Relaxed structures: Hf2Sn2S5Se3

The amount of Te in Hf2Sn2S5Se3 was varied, by putting it in place of one S atom (site 3 of 5) in cells of 24 and 12 atoms. In each cell the atoms and the lattice relaxed.

Hf2Sn2S5Se3 (Pm), relaxed in r2SCAN+D3(BJ) (our DFT code):
{"group": "Pm", "cell": {"a": 6.394, "b": 3.696, "c": 12.236, "beta": 90.56}, "sites": [["Hf", "1a", 0.6617, 0, 0.1287], ["Hf", "1b", 0.1618, 0.5, 0.1281], ["S", "1a", 0.0042, 0, 0.5004], ["S", "1a", 0.3313, 0, 0.2422], ["S", "1a", 0.9921, 0, 0.014], ["S", "1b", 0.1717, 0.5, 0.7385], ["S", "1b", 0.5014, 0.5, 0.5013], ["Se", "1a", 0.6759, 0, 0.7509], ["Se", "1b", 0.4934, 0.5, 0.998], ["Se", "1b", 0.8301, 0.5, 0.2583], ["Sn", "1a", 0.3367, 0, 0.6209], ["Sn", "1b", 0.8398, 0.5, 0.6188]]}

Hf2Sn2S5Se3 (Pm), relaxed in rVV10 (our DFT code):
{"group": "Pm", "cell": {"a": 6.498, "b": 3.756, "c": 12.15, "beta": 90.66}, "sites": [["Hf", "1a", 0.6611, 0, 0.1289], ["Hf", "1b", 0.1614, 0.5, 0.1276], ["S", "1a", 0.0052, 0, 0.4965], ["S", "1a", 0.3313, 0, 0.2434], ["S", "1a", 0.9913, 0, 0.0124], ["S", "1b", 0.1714, 0.5, 0.7426], ["S", "1b", 0.5004, 0.5, 0.4975], ["Se", "1a", 0.6776, 0, 0.7554], ["Se", "1b", 0.4929, 0.5, 0.9949], ["Se", "1b", 0.8301, 0.5, 0.261], ["Sn", "1a", 0.3371, 0, 0.6215], ["Sn", "1b", 0.8401, 0.5, 0.6183]]}

Hf2Sn2S5Se3 (Pm), relaxed in BEEF-vdW (VASP):
{"group": "Pm", "cell": {"a": 6.468, "b": 3.74, "c": 13.1, "beta": 90.6}, "sites": [["Hf", "1a", 0.6638, 0, 0.1277], ["Hf", "1b", 0.1637, 0.5, 0.1273], ["S", "1a", 0.0013, 0, 0.5075], ["S", "1a", 0.3335, 0, 0.2335], ["S", "1a", 0.994, 0, 0.0211], ["S", "1b", 0.1704, 0.5, 0.7329], ["S", "1b", 0.5, 0.5, 0.5081], ["Se", "1a", 0.6734, 0, 0.7459], ["Se", "1b", 0.4954, 0.5, 0.0047], ["Se", "1b", 0.8322, 0.5, 0.2501], ["Sn", "1a", 0.3347, 0, 0.6211], ["Sn", "1b", 0.8378, 0.5, 0.62]]}

Hf2Sn2S5Se3 (Pm), relaxed in HSE06+D3(BJ) (our DFT code):
{"group": "Pm", "cell": {"a": 6.327, "b": 3.661, "c": 11.78, "beta": 90.54}, "sites": [["Hf", "1a", 0.6623, 0, 0.1286], ["Hf", "1b", 0.1625, 0.5, 0.1277], ["S", "1a", 0.0047, 0, 0.4967], ["S", "1a", 0.3316, 0, 0.2474], ["S", "1a", 0.9931, 0, 0.0083], ["S", "1b", 0.17, 0.5, 0.7427], ["S", "1b", 0.5, 0.5, 0.498], ["Se", "1a", 0.6758, 0, 0.7548], ["Se", "1b", 0.4942, 0.5, 0.9922], ["Se", "1b", 0.8308, 0.5, 0.2636], ["Sn", "1a", 0.3361, 0, 0.6217], ["Sn", "1b", 0.839, 0.5, 0.6183]]}

Hf2Sn2S5Se3 (Pm), relaxed in rev-vdW-DF2 (CP2K):
{"group": "Pm", "cell": {"a": 6.45, "b": 3.729, "c": 12.131, "beta": 90.71}, "sites": [["Hf", "1a", 0.6608, 0, 0.1295], ["Hf", "1b", 0.1605, 0.5, 0.1289], ["S", "1a", 0.0058, 0, 0.4945], ["S", "1a", 0.331, 0, 0.2435], ["S", "1a", 0.9908, 0, 0.0141], ["S", "1b", 0.1721, 0.5, 0.7431], ["S", "1b", 0.5004, 0.5, 0.4954], ["Se", "1a", 0.6788, 0, 0.755], ["Se", "1b", 0.4918, 0.5, 0.9968], ["Se", "1b", 0.8297, 0.5, 0.2607], ["Sn", "1a", 0.3382, 0, 0.621], ["Sn", "1b", 0.8403, 0.5, 0.6174]]}

Te substituting for S (site 3 of 5) in Hf2Sn2S5Se3 (Pm), 10% Te, relaxed in r2SCAN+D3(BJ) (our DFT code):
24
Lattice="-6.4402 -3.7195 -0.0118 6.4402 -3.7195 0.0118 0.02 3.7195 12.3663" pbc="T T T"
Se -3.195 -1.862 0.068
Se 3.246 -1.857 0.079
S 0.005 -3.719 0.276
Hf -2.13 -3.719 1.64
Hf 1.106 -5.549 1.677
Hf 4.269 -3.719 1.682
Hf 1.106 -1.889 1.677
S -4.295 -3.719 3.016
S 2.167 -3.719 3.06
Se -1.059 -5.593 3.219
Se -1.059 -1.846 3.219
S 0.007 -3.719 6.192
S 3.223 -1.873 6.192
S -3.217 -1.847 6.181
S -0.002 0 6.179
Sn -1.063 -1.858 7.631
Sn 5.377 -1.862 7.643
Sn 2.135 0 7.618
Sn 2.139 -3.719 7.654
S 1.07 -1.848 9.072
S 1.07 1.848 9.072
Se -2.138 0 9.242
Se 4.273 0 9.231
Te 0.044 -3.719 12.164

Te substituting for S (site 3 of 5) in Hf2Sn2S5Se3 (Pm), 10% Te, relaxed in rVV10 (our DFT code):
24
Lattice="-6.545 -3.7813 -0.0102 6.545 -3.7813 0.0102 0.0176 3.7813 12.2725" pbc="T T T"
Se -3.242 -5.672 0.028
Se -3.242 -1.89 0.028
S 0.005 -3.781 0.252
Hf -2.158 -3.781 1.62
Hf 1.125 -5.643 1.666
Hf 4.332 -3.781 1.675
Hf 1.125 -1.92 1.666
S -4.366 -3.781 3.004
S 2.206 -3.781 3.052
Se -1.073 -5.685 3.226
Se -1.073 -1.877 3.226
S 0.004 -3.781 6.105
S -3.275 -1.87 6.087
S 3.27 -1.911 6.097
S -0.007 0 6.086
Sn 2.17 -3.781 7.606
Sn -1.085 -1.888 7.579
Sn 5.46 -1.893 7.589
Sn 2.165 0 7.553
S 1.084 -1.874 9.053
S 1.084 1.874 9.053
Se -2.17 0 9.238
Se 4.33 0 9.218
Te 0.05 -3.781 12.031

Te substituting for S (site 3 of 5) in Hf2Sn2S5Se3 (Pm), 10% Te, relaxed in BEEF-vdW (VASP):
24
Lattice="-6.5161 -3.764 -0.005 6.5161 -3.764 0.005 0.0057 3.764 13.2248" pbc="T T T"
Se -3.233 -1.886 0.161
Se 3.283 -1.878 0.166
S -0.004 -3.764 0.383
Hf -2.156 -3.764 1.745
Hf 1.113 -5.618 1.776
Hf 4.312 -3.764 1.78
Hf 1.113 -1.91 1.776
S -4.352 -3.764 3.113
S 2.191 -3.764 3.15
Se -1.071 -5.662 3.337
Se -1.071 -1.866 3.337
S -0.004 -3.764 6.71
S -3.263 -1.875 6.705
S 3.253 -1.889 6.71
S -0.009 0 6.703
Sn 2.155 -3.764 8.187
Sn -1.083 -1.881 8.175
Sn 5.433 -1.883 8.18
Sn 2.153 0 8.167
S 1.074 -1.876 9.635
S 1.074 1.876 9.635
Se -2.173 0 9.819
Se 4.326 0 9.81
Te 0.024 -3.764 13.097

Te substituting for S (site 3 of 5) in Hf2Sn2S5Se3 (Pm), 10% Te, relaxed in HSE06+D3(BJ) (our DFT code):
24
Lattice="-6.3643 -3.6764 -0.011 6.3643 -3.6764 0.011 0.0191 3.6764 11.92" pbc="T T T"
S 0.017 -3.676 0.19
Hf 1.096 -5.484 1.618
Hf -2.103 -3.676 1.563
Hf 4.225 -3.676 1.619
Hf 1.096 -1.869 1.618
S -4.232 -3.676 2.968
S 2.144 -3.676 3.019
Se -1.051 -5.521 3.162
Se -1.051 -1.832 3.162
S 0.011 -3.676 5.935
S 3.181 -1.856 5.93
S -3.184 -1.82 5.919
S -0.005 0 5.914
Sn 2.107 0 7.338
Sn 2.113 -3.676 7.394
Sn -1.054 -1.836 7.359
Sn 5.31 -1.84 7.37
S 1.056 -1.819 8.795
S 1.056 1.819 8.795
Se 4.214 0 8.945
Se -2.108 0 8.965
Te 0.046 -3.676 11.662
Se -3.144 -1.842 11.906
Se -3.144 1.842 11.906

Te substituting for S (site 3 of 5) in Hf2Sn2S5Se3 (Pm), 10% Te, relaxed in rev-vdW-DF2 (CP2K):
24
Lattice="-6.4986 -3.7555 -0.0097 6.4986 -3.7555 0.0097 0.0165 3.7555 12.2591" pbc="T T T"
Se -3.217 -5.631 0.051
Se -3.217 -1.88 0.051
S 0.008 -3.756 0.272
Hf -2.143 -3.756 1.639
Hf 1.125 -5.596 1.669
Hf 4.309 -3.756 1.673
Hf 1.125 -1.915 1.669
S -4.333 -3.756 3
S 2.196 -3.756 3.047
Se -1.061 -5.649 3.217
Se -1.061 -1.862 3.217
S 0.002 -3.756 6.078
S -3.258 -1.857 6.058
S 3.24 -1.899 6.067
S -0.013 0 6.058
Sn 2.147 0 7.535
Sn 2.152 -3.756 7.595
Sn -1.085 -1.876 7.563
Sn 5.414 -1.879 7.573
S 1.072 -1.859 9.051
S 1.072 1.859 9.051
Se -2.158 0 9.225
Se 4.295 0 9.203
Te 0.053 -3.756 12.039

Te substituting for S (site 3 of 5) in Hf2Sn2S5Se3 (Pm), 20% Te, relaxed in r2SCAN+D3(BJ) (our DFT code):
12
Lattice="0 -3.7445 0 -6.462 0 -0.0591 -0.1066 0 -12.4508" pbc="T T T"
Se -3.243 -1.872 -12.333
Hf -5.384 -1.872 -10.747
Hf -2.235 0 -10.739
S -4.374 0 -9.391
Se -1.119 -1.872 -9.202
S -3.309 -1.872 -6.252
S -0.087 0 -6.219
Sn -1.162 -1.872 -4.785
Sn -4.413 0 -4.826
S -5.488 -1.872 -3.402
Se -2.269 0 -3.2
Te -6.381 0 -0.19

Te substituting for S (site 3 of 5) in Hf2Sn2S5Se3 (Pm), 20% Te, relaxed in rVV10 (our DFT code):
12
Lattice="0 -3.7956 0 -6.5775 0 -0.0644 -0.1196 0 -12.3731" pbc="T T T"
Se -3.318 -1.898 -12.296
Hf -5.488 -1.898 -10.673
Hf -2.291 0 -10.669
S -4.467 0 -9.318
Se -1.151 -1.898 -9.117
S -3.374 -1.898 -6.267
S -0.075 0 -6.227
Sn -4.491 0 -4.802
Sn -1.181 -1.898 -4.75
S -5.577 -1.898 -3.337
Se -2.326 0 -3.119
Te -6.502 0 -0.237

Te substituting for S (site 3 of 5) in Hf2Sn2S5Se3 (Pm), 20% Te, relaxed in BEEF-vdW (VASP):
12
Lattice="0 -3.7874 0 -6.536 0 -0.0707 -0.122 0 -13.357" pbc="T T T"
Se -3.272 -1.894 -13.135
Hf -5.436 -1.894 -11.535
Hf -2.255 0 -11.524
S -4.423 0 -10.189
Se -1.126 -1.894 -9.975
S -3.372 -1.894 -6.628
S -0.11 0 -6.593
Sn -4.488 0 -5.178
Sn -1.197 -1.894 -5.136
S -5.579 -1.894 -3.733
Se -2.315 0 -3.513
Te -6.437 0 -0.105

Te substituting for S (site 3 of 5) in Hf2Sn2S5Se3 (Pm), 20% Te, relaxed in HSE06+D3(BJ) (our DFT code):
12
Lattice="0 -3.6935 0 -6.3969 0 -0.0552 -0.1023 0 -11.9852" pbc="T T T"
Se -3.23 -1.847 -11.954
Hf -5.339 -1.847 -10.347
Hf -2.22 0 -10.348
S -4.341 0 -8.979
Se -1.123 -1.847 -8.797
S -3.261 -1.847 -6.056
S -0.061 0 -6.021
Sn -1.135 -1.847 -4.592
Sn -4.35 0 -4.641
S -5.408 -1.847 -3.22
Se -2.245 0 -3.019
Te -6.334 0 -0.262

Te substituting for S (site 3 of 5) in Hf2Sn2S5Se3 (Pm), 20% Te, relaxed in rev-vdW-DF2 (CP2K):
12
Lattice="0 -3.7714 0 -6.5331 0 -0.0674 -0.1247 0 -12.3628" pbc="T T T"
Se -3.291 -1.886 -12.262
Hf -5.441 -1.886 -10.653
Hf -2.271 0 -10.652
S -4.429 0 -9.311
Se -1.139 -1.886 -9.114
S -3.366 -1.886 -6.287
S -0.088 0 -6.244
Sn -1.19 -1.886 -4.756
Sn -4.473 0 -4.81
S -5.555 -1.886 -3.333
Se -2.324 0 -3.125
Te -6.442 0 -0.215
